Tetragonal CaMg5La4 from first principles

The starting structure is a calculated one from the Alexandria database (agm003649239).

Method
We optimised the atoms and lattice with plane-wave r2SCAN in our DFT code, keeping the symmetry. We then ran the hybrid HSE06 (our DFT code) on the result. For comparison we relaxed it with PBEsol (our DFT code) and the machine-learned potential SevenNet-l3i5.

Computing times, on virtual CPUs of a shared Intel Xeon server
Method | k-points | One run
r2SCAN (our DFT code) | 8×8×2 | 1.9 min on 1 CPU
r2SCAN (VASP) | 8×8×2 | not given
PBEsol (our DFT code) | 8×8×2 | 75 s on 1 CPU
r2SCAN+D3(BJ) (our DFT code) | 8×8×2 | 1.8 min on 1 CPU
HSE06 (our DFT code) | 8×8×2 | 80 s on 6 CPUs
HSE03 (our DFT code) | 8×8×2 | 2.1 min on 6 CPUs
SevenNet-l3i5 | n/a | under 1 s on 1 CPU
One run is the wall time to compute the 10-atom cell from scratch, at fixed geometry with those k-points, plus any analysis of its bands, orbitals and charges, which differs between methods.

HSE06 tends to make a metal's bands too wide and its moments too large, so a GGA is often nearer to measurement. The density of states is a broadened average over interpolated bands, and can be 20% or more from the value at the Fermi level itself.

Properties
Formation energy (eV/atom): r2SCAN gives −0.114, PBEsol gives −0.087, SevenNet-l3i5 gives −0.110
Volume per atom (Å³): r2SCAN gives 31.57, PBEsol gives 30.00, SevenNet-l3i5 gives 31.18
Bulk modulus (GPa): PBEsol gives 34, SevenNet-l3i5 gives 34
Density of states at E_F (states/eV per atom): r2SCAN gives 0.94, HSE06 gives 0.78, PBEsol gives 0.96
Shear modulus (GPa): PBEsol gives 21, SevenNet-l3i5 gives 9
Highest phonon at Γ (cm⁻¹): PBEsol gives 205, SevenNet-l3i5 gives 168

It has no band gap in r2SCAN, and the states at the Fermi level are mainly La d. It has none in HSE06 or HSE03 either.

Stability
At 0 K, PBEsol finds no imaginary vibration at the zone centre.

Structure
The crystal is tetragonal (P4/mmm). Its primitive cell in POSCAR format:
CaMg5La4
1.0
3.9951 0 0
0 3.9951 0
0 0 19.7792
Mg Ca La
5 1 4
Direct
0.5 0.5 0.5
0.5 0.5 0.0998
0.5 0.5 0.9002
0.5 0.5 0.3002
0.5 0.5 0.6998
0 0 0
0 0 0.2019
0 0 0.7981
0 0 0.3989
0 0 0.6011